Relaxed structures: MgCd2HgTe4

One point defect at a time was put into MgCd2HgTe4: Te vacancy (next to 1 Cd, 1 Hg and 2 Mg); Te vacancy (next to 3 Cd and 1 Mg); Mg interstitial. The perfect cell has 32 atoms. Its lattice was held, and the atoms relaxed.

MgCd2HgTe4 (Pm), relaxed in HSE06:
{"group": "Pm", "cell": {"a": 7.988, "b": 4.635, "c": 8.0, "beta": 109.28}, "sites": [["Cd", "1a", 0.9984, 0, 0.5003], ["Cd", "1b", 0.5012, 0.5, 0.5009], ["Hg", "1b", 0.9997, 0.5, 0.9998], ["Mg", "1a", 0.5019, 0, 0.9997], ["Te", "1a", 0.1293, 0, 0.8759], ["Te", "1a", 0.6228, 0, 0.3705], ["Te", "1b", 0.1248, 0.5, 0.3756], ["Te", "1b", 0.6219, 0.5, 0.8772]]}

MgCd2HgTe4 (Pm), relaxed in PBEsol:
{"group": "Pm", "cell": {"a": 7.912, "b": 4.598, "c": 7.926, "beta": 109.2}, "sites": [["Cd", "1a", 0.9981, 0, 0.5], ["Cd", "1b", 0.501, 0.5, 0.5009], ["Hg", "1b", 0.0003, 0.5, 0], ["Mg", "1a", 0.5022, 0, 0.9998], ["Te", "1a", 0.1283, 0, 0.8749], ["Te", "1a", 0.6229, 0, 0.3721], ["Te", "1b", 0.1248, 0.5, 0.3763], ["Te", "1b", 0.6223, 0.5, 0.876]]}

A neutral Te vacancy (next to 1 Cd, 1 Hg and 2 Mg) in MgCd2HgTe4 (Pm), 32-atom cell, relaxed in HSE06:
31
Lattice="0 -9.2698 0 5.3355 -4.6349 7.5585 -10.6401 0 7.5367" pbc="T T T"
Te 0.017 -4.635 2.595
Te 0.024 -9.27 2.787
Te -3.873 -6.959 2.874
Te -3.873 -2.31 2.874
Cd -5.257 -9.27 3.836
Cd -1.131 -6.867 3.795
Cd -5.26 -4.635 3.766
Cd 2.551 -4.635 3.768
Cd -1.131 -2.403 3.795
Te -1.219 -11.555 6.643
Te -1.219 -6.985 6.643
Te -5.26 -4.635 6.611
Te 2.827 -4.635 6.612
Te -5.355 -9.27 6.671
Te -9.367 -6.71 6.712
Te -9.367 -2.56 6.712
Hg -10.097 -9.27 7.318
Hg 3.361 -9.27 7.417
Mg -6.681 -6.9 7.506
Mg -6.681 -2.37 7.506
Hg -2.676 -9.27 7.616
Hg -2.585 -4.635 7.584
Mg 1.323 -11.862 7.696
Mg 1.323 -6.678 7.696
Te -6.537 -6.874 10.343
Te -6.537 -2.395 10.343
Te -2.604 -9.27 10.43
Te -2.587 -4.635 10.427
Cd -7.888 -9.27 10.679
Cd -3.884 -11.597 11.485
Cd -3.884 -6.942 11.485

A neutral Te vacancy (next to 1 Cd, 1 Hg and 2 Mg) in MgCd2HgTe4 (Pm), 32-atom cell, relaxed in PBEsol:
31
Lattice="0 -9.1964 0 5.2894 -4.5982 7.496 -10.5339 0 7.4642" pbc="T T T"
Te 0.015 -4.598 2.556
Te -0.017 -9.196 2.762
Te -3.826 -6.893 2.851
Te -3.826 -2.303 2.851
Cd -5.213 -4.598 3.739
Cd 2.547 -4.598 3.714
Cd -5.201 -9.196 3.766
Cd -1.132 -6.802 3.788
Cd -1.132 -2.395 3.788
Te 2.804 -4.598 6.529
Te -1.164 -11.453 6.601
Te -5.322 -9.196 6.583
Te -1.164 -6.94 6.601
Te -5.186 -4.598 6.555
Te -9.372 -6.623 6.67
Te -9.372 -2.573 6.67
Hg -10.118 -9.196 7.268
Hg 3.529 -9.196 7.396
Mg -6.659 -6.837 7.415
Mg -6.659 -2.36 7.415
Hg -2.657 -9.196 7.529
Hg -2.51 -4.598 7.537
Mg 1.444 -11.613 7.588
Mg 1.444 -6.78 7.588
Te -6.473 -6.826 10.242
Te -6.473 -2.371 10.242
Te -2.584 -9.196 10.342
Te -2.577 -4.598 10.365
Cd -7.837 -9.196 10.562
Cd -3.857 -11.493 11.401
Cd -3.857 -6.9 11.401

A neutral Te vacancy (next to 1 Cd, 1 Hg and 2 Mg) in MgCd2HgTe4 (Pm), 32-atom cell, relaxed in r2SCAN:
31
Lattice="0 -9.2735 0 5.3355 -4.6368 7.561 -10.633 0 7.534" pbc="T T T"
Te 0.011 -4.637 2.584
Te 0.013 -9.274 2.779
Te -3.868 -6.959 2.87
Te -3.868 -2.315 2.87
Cd -5.252 -9.274 3.823
Cd -1.128 -6.869 3.798
Cd -5.258 -4.637 3.766
Cd 2.54 -4.637 3.779
Cd -1.128 -2.404 3.798
Te -1.199 -11.55 6.643
Te -1.199 -6.997 6.643
Te -5.253 -4.637 6.612
Te 2.837 -4.637 6.614
Te -5.377 -9.274 6.663
Te -9.378 -6.688 6.719
Te -9.378 -2.586 6.719
Hg -10.039 -9.274 7.278
Hg 3.345 -9.274 7.427
Mg -6.681 -6.894 7.512
Mg -6.681 -2.379 7.512
Hg -2.693 -9.274 7.61
Hg -2.56 -4.637 7.584
Mg 1.358 -11.835 7.684
Mg 1.358 -6.712 7.684
Te -2.605 -9.274 10.434
Te -6.538 -6.878 10.351
Te -2.59 -4.637 10.438
Te -6.538 -2.396 10.351
Cd -7.896 -9.274 10.688
Cd -3.885 -11.599 11.492
Cd -3.885 -6.948 11.492

A neutral Te vacancy (next to 3 Cd and 1 Mg) in MgCd2HgTe4 (Pm), 32-atom cell, relaxed in HSE06:
31
Lattice="0 -9.2698 0 5.3355 -4.6349 7.5585 -10.6401 0 7.5367" pbc="T T T"
Te -3.906 -2.317 2.805
Te 0.17 -9.212 2.904
Te 0.17 -4.693 2.904
Cd -1.371 -6.952 3.783
Cd -1.202 -2.317 3.799
Te -5.28 -9.316 6.602
Te -1.268 -6.952 6.628
Te -5.28 -4.589 6.602
Te -1.26 -11.587 6.65
Te 2.747 -9.255 6.693
Te 2.747 -4.65 6.693
Mg -6.614 -6.952 6.946
Mg -6.693 -2.317 7.482
Mg 1.4 -11.587 7.556
Mg 1.385 -6.952 7.559
Hg -10.493 -4.54 7.616
Hg -10.493 -0.095 7.616
Hg -2.555 -9.27 7.717
Hg -2.555 -4.635 7.717
Te -6.606 -2.317 10.304
Te 1.282 -11.587 10.369
Te -2.838 -9.067 10.484
Te -2.838 -4.838 10.484
Cd -3.87 -11.587 11.203
Cd -5.332 -6.952 11.221
Cd -0.084 -9.205 11.284
Cd -0.084 -4.699 11.284
Cd -7.753 -9.176 11.401
Cd -7.753 -4.729 11.401
Te -3.955 -6.952 13.97
Te -3.981 -11.587 14.121

A neutral Te vacancy (next to 3 Cd and 1 Mg) in MgCd2HgTe4 (Pm), 32-atom cell, relaxed in PBEsol:
31
Lattice="0 -9.1964 0 5.2894 -4.5982 7.496 -10.5339 0 7.4642" pbc="T T T"
Te -3.85 -2.299 2.801
Te 0.214 -9.128 2.905
Te 0.214 -4.667 2.905
Cd -1.362 -6.897 3.723
Cd -1.147 -2.299 3.775
Te -5.225 -9.246 6.537
Te -5.225 -4.548 6.537
Te -1.267 -11.496 6.603
Te 2.737 -9.168 6.603
Te -1.27 -6.897 6.554
Te 2.737 -4.626 6.603
Mg -6.576 -6.897 6.903
Mg -6.639 -2.299 7.433
Mg 1.399 -11.496 7.456
Mg 1.373 -6.897 7.497
Hg -10.402 -4.498 7.57
Hg -10.402 -0.1 7.57
Hg -2.545 -9.184 7.65
Hg -2.545 -4.61 7.65
Te -6.581 -2.299 10.239
Te 1.251 -11.495 10.274
Te -2.847 -8.975 10.414
Te -2.847 -4.82 10.414
Cd -3.876 -11.496 11.105
Cd -5.207 -6.897 11.112
Cd -0.089 -9.124 11.19
Cd -0.089 -4.671 11.19
Cd -7.567 -8.961 11.257
Cd -7.567 -4.834 11.257
Te -3.927 -6.897 13.815
Te -3.98 -11.496 13.987

A neutral Te vacancy (next to 3 Cd and 1 Mg) in MgCd2HgTe4 (Pm), 32-atom cell, relaxed in r2SCAN:
31
Lattice="0 -9.2735 0 5.3355 -4.6368 7.561 -10.633 0 7.534" pbc="T T T"
Te -3.894 -2.318 2.806
Te 0.201 -9.204 2.928
Te 0.201 -4.706 2.928
Cd -1.384 -6.955 3.763
Cd -1.174 -2.318 3.796
Te -1.263 -11.592 6.65
Te -5.286 -9.318 6.601
Te -1.265 -6.955 6.616
Te -5.286 -4.592 6.601
Te 2.744 -9.253 6.679
Te 2.744 -4.658 6.679
Mg -6.629 -6.955 6.916
Mg 1.405 -11.592 7.534
Mg -6.688 -2.318 7.49
Mg 1.389 -6.955 7.558
Hg -10.496 -4.533 7.641
Hg -10.496 -0.104 7.641
Hg -2.55 -9.267 7.727
Hg -2.55 -4.643 7.727
Te -6.639 -2.318 10.31
Te 1.262 -11.592 10.356
Te -2.863 -9.062 10.499
Te -2.863 -4.848 10.499
Cd -3.91 -11.592 11.201
Cd -5.295 -6.955 11.236
Cd -0.09 -9.199 11.288
Cd -0.09 -4.711 11.288
Cd -7.665 -9.075 11.378
Cd -7.665 -4.835 11.378
Te -3.953 -6.955 13.964
Te -3.997 -11.592 14.117

A neutral Mg interstitial in MgCd2HgTe4 (Pm), 32-atom cell, relaxed in HSE06:
33
Lattice="0 -9.2698 0 5.3355 -4.6349 7.5585 -10.6401 0 7.5367" pbc="T T T"
Te -0.109 -9.2 2.655
Te -0.181 -4.565 2.675
Cd -1.471 -6.905 3.604
Cd -1.471 -2.225 3.604
Cd 2.538 -9.2 3.671
Cd 2.532 -4.565 3.764
Te -1.394 -11.476 6.43
Te -5.459 -9.2 6.443
Te -1.394 -6.923 6.43
Te -5.348 -4.565 6.388
Te 2.538 -9.2 6.506
Te 2.457 -4.565 6.549
Mg -6.753 -6.898 7.338
Hg -2.674 -4.565 7.305
Mg -6.753 -2.232 7.338
Mg 1.214 -11.486 7.404
Hg -2.785 -9.2 7.409
Mg 1.214 -6.913 7.404
Hg 5.173 -4.565 7.372
Hg -8.096 -4.565 8.291
Te -2.758 -4.565 10.15
Te -6.761 -11.478 10.221
Te 1.216 -11.538 10.183
Te -2.748 -9.2 10.227
Te -6.761 -6.921 10.221
Te 1.216 -6.861 10.183
Cd -4.089 -11.536 11.11
Cd -0.055 -9.2 11.129
Cd -4.089 -6.863 11.11
Cd -0.123 -4.565 11.163
Te -4.128 -11.563 13.928
Te -4.128 -6.837 13.928
Mg -5.449 -9.2 14.884

A neutral Mg interstitial in MgCd2HgTe4 (Pm), 32-atom cell, relaxed in PBEsol:
33
Lattice="0 -9.1964 0 5.2894 -4.5982 7.496 -10.5339 0 7.4642" pbc="T T T"
Te -0.11 -9.127 2.635
Te -0.179 -4.529 2.658
Cd 2.51 -9.127 3.638
Cd -1.459 -6.85 3.567
Cd -1.459 -2.207 3.567
Cd 2.506 -4.529 3.717
Te -5.291 -4.529 6.333
Te -1.383 -11.382 6.361
Te -5.389 -9.127 6.378
Te 2.518 -9.127 6.438
Te -1.383 -6.871 6.361
Te 2.445 -4.529 6.48
Hg -2.634 -4.529 7.24
Mg 1.207 -11.396 7.34
Mg 1.207 -6.857 7.34
Mg -6.679 -6.844 7.271
Hg 5.13 -4.529 7.315
Mg -6.679 -2.213 7.271
Hg -2.745 -9.127 7.353
Hg -8.012 -4.529 8.215
Te -6.694 -11.389 10.135
Te 1.204 -11.447 10.108
Te -2.719 -9.127 10.148
Te -6.694 -6.864 10.135
Te 1.204 -6.807 10.108
Te -2.727 -4.529 10.061
Cd -4.044 -11.448 11.008
Cd -0.052 -9.127 11.04
Cd -4.044 -6.806 11.008
Cd -0.119 -4.529 11.071
Te -4.073 -11.473 13.797
Te -4.073 -6.781 13.797
Mg -5.381 -9.127 14.747

A neutral Mg interstitial in MgCd2HgTe4 (Pm), 32-atom cell, relaxed in r2SCAN:
33
Lattice="0 -9.2735 0 5.3355 -4.6368 7.561 -10.633 0 7.534" pbc="T T T"
Te -0.107 -9.203 2.655
Te -0.19 -4.567 2.679
Cd -1.474 -6.912 3.603
Cd -1.474 -2.221 3.603
Cd 2.534 -9.203 3.684
Cd 2.531 -4.567 3.747
Te -1.384 -11.468 6.425
Te -5.473 -9.203 6.446
Te -1.384 -6.938 6.425
Te -5.336 -4.567 6.388
Te 2.55 -9.203 6.515
Te 2.445 -4.567 6.537
Mg -6.751 -6.89 7.341
Hg -2.647 -4.567 7.29
Mg -6.751 -2.243 7.341
Mg 1.222 -11.488 7.405
Hg -2.8 -9.203 7.418
Mg 1.222 -6.918 7.405
Hg 5.163 -4.567 7.368
Hg -8.088 -4.567 8.29
Te -2.754 -4.567 10.145
Te -6.753 -11.477 10.223
Te 1.214 -11.546 10.185
Te -2.741 -9.203 10.239
Te -6.753 -6.93 10.223
Te 1.214 -6.86 10.185
Cd -4.081 -11.544 11.108
Cd -0.045 -9.203 11.133
Cd -4.081 -6.862 11.108
Cd -0.125 -4.567 11.173
Te -4.12 -11.566 13.924
Te -4.12 -6.84 13.924
Mg -5.428 -9.203 14.889
